Relaxed structures: Sr2Ir2O5

In Sr2Ir2O5, every Sr atom was replaced by Ca or Pb. Each began in the structure of Sr2Ir2O5, and the atoms and the lattice relaxed within its symmetry.

Ca2Ir2O5 (P4/mmm), held on the lattice of Sr2Ir2O5, relaxed in PBEsol (Quantum ESPRESSO):
{"group": "P4/mmm", "cell": {"a": 5.567, "c": 3.905}, "sites": [["Ca", "2f", 0, 0.5, 0], ["Ir", "1b", 0, 0, 0.5], ["Ir", "1d", 0.5, 0.5, 0.5], ["O", "1a", 0, 0, 0], ["O", "4k", 0.2506, 0.2506, 0.5]]}
